Relaxed structures: Co2PdNi

One point defect at a time was put into Co2PdNi: Co vacancy (site 2 of 2); Pd vacancy. The perfect cell has 32 atoms. Its lattice was held, and the atoms relaxed.

Co2PdNi (I-4m2), spin-polarized, relaxed in r2SCAN+rVV10:
{"group": "I-4m2", "cell": {"a": 3.689, "c": 6.921}, "sites": [["Co", "2a", 0, 0, 0], ["Co", "2c", 0, 0.5, 0.25], ["Ni", "2b", 0, 0, 0.5], ["Pd", "2d", 0, 0.5, 0.75]]}

A neutral Co vacancy (site 2 of 2) in Co2PdNi (I-4m2), 32-atom cell, spin-polarized, relaxed in r2SCAN:
{"group": "I-4m2", "cell": {"a": 7.411, "c": 13.872}, "sites": [["Co", "2b", 0, 0, 0.5], ["Co", "4f", 0, 0.5, 0.0025], ["Co", "8h", 0.2496, 0.2504, 0.75], ["Co", "8i", 0, 0.2472, 0.8746], ["Co", "8i", 0, 0.2506, 0.3759], ["Ni", "8i", 0, 0.2473, 0.1267], ["Ni", "8i", 0, 0.2528, 0.624], ["Pd", "2c", 0, 0.5, 0.25], ["Pd", "2d", 0, 0.5, 0.75], ["Pd", "4e", 0, 0, 0.2515], ["Pd", "8g", 0.2453, 0.2453, 0]]}

A neutral Co vacancy (site 2 of 2) in Co2PdNi (I-4m2), 32-atom cell, spin-polarized, relaxed in PBEsol:
{"group": "I-4m2", "cell": {"a": 7.252, "c": 14.094}, "sites": [["Co", "2a", 0, 0, 0], ["Co", "4f", 0, 0.5, 0.5016], ["Co", "8h", 0.2499, 0.2501, 0.75], ["Co", "8i", 0, 0.251, 0.8759], ["Co", "8i", 0, 0.2511, 0.3735], ["Ni", "8i", 0, 0.2494, 0.6263], ["Ni", "8i", 0, 0.2505, 0.1243], ["Pd", "2c", 0, 0.5, 0.25], ["Pd", "2d", 0, 0.5, 0.75], ["Pd", "4e", 0, 0, 0.2495], ["Pd", "8g", 0.2441, 0.2441, 0.5]]}

A neutral Co vacancy (site 2 of 2) in Co2PdNi (I-4m2), 32-atom cell, spin-polarized, relaxed in r2SCAN+rVV10:
{"group": "I-4m2", "cell": {"a": 7.377, "c": 13.842}, "sites": [["Co", "2b", 0, 0, 0.5], ["Co", "4f", 0, 0.5, 0.0024], ["Co", "8h", 0.2496, 0.2504, 0.75], ["Co", "8i", 0, 0.2472, 0.8746], ["Co", "8i", 0, 0.2507, 0.3759], ["Ni", "8i", 0, 0.2472, 0.1266], ["Ni", "8i", 0, 0.2526, 0.6239], ["Pd", "2c", 0, 0.5, 0.25], ["Pd", "2d", 0, 0.5, 0.75], ["Pd", "4e", 0, 0, 0.2516], ["Pd", "8g", 0.245, 0.245, 0]]}

A neutral Pd vacancy in Co2PdNi (I-4m2), 32-atom cell, spin-polarized, relaxed in r2SCAN:
{"group": "I-4m2", "cell": {"a": 7.411, "c": 13.872}, "sites": [["Co", "2c", 0, 0.5, 0.25], ["Co", "2d", 0, 0.5, 0.75], ["Co", "4e", 0, 0, 0.2508], ["Co", "8g", 0.2462, 0.2462, 0], ["Co", "8i", 0, 0.2431, 0.121], ["Co", "8i", 0, 0.2504, 0.6255], ["Ni", "8i", 0, 0.2312, 0.8812], ["Ni", "8i", 0, 0.2526, 0.3749], ["Pd", "2b", 0, 0, 0.5], ["Pd", "4f", 0, 0.5, 0.502], ["Pd", "8h", 0.2491, 0.2509, 0.75]]}

A neutral Pd vacancy in Co2PdNi (I-4m2), 32-atom cell, spin-polarized, relaxed in PBEsol:
{"group": "I-4m2", "cell": {"a": 7.252, "c": 14.094}, "sites": [["Co", "2c", 0, 0.5, 0.25], ["Co", "2d", 0, 0.5, 0.75], ["Co", "4e", 0, 0, 0.2493], ["Co", "8g", 0.2433, 0.2433, 0], ["Co", "8i", 0, 0.242, 0.1205], ["Co", "8i", 0, 0.2505, 0.6255], ["Ni", "8i", 0, 0.2403, 0.8787], ["Ni", "8i", 0, 0.25, 0.3749], ["Pd", "2b", 0, 0, 0.5], ["Pd", "4f", 0, 0.5, 0.5007], ["Pd", "8h", 0.2499, 0.2501, 0.25]]}

A neutral Pd vacancy in Co2PdNi (I-4m2), 32-atom cell, spin-polarized, relaxed in r2SCAN+rVV10:
{"group": "I-4m2", "cell": {"a": 7.377, "c": 13.842}, "sites": [["Co", "2c", 0, 0.5, 0.25], ["Co", "2d", 0, 0.5, 0.75], ["Co", "4e", 0, 0, 0.2508], ["Co", "8g", 0.2459, 0.2459, 0], ["Co", "8i", 0, 0.2429, 0.1208], ["Co", "8i", 0, 0.2504, 0.6255], ["Ni", "8i", 0, 0.232, 0.8809], ["Ni", "8i", 0, 0.2525, 0.375], ["Pd", "2b", 0, 0, 0.5], ["Pd", "4f", 0, 0.5, 0.5019], ["Pd", "8h", 0.2493, 0.2507, 0.75]]}
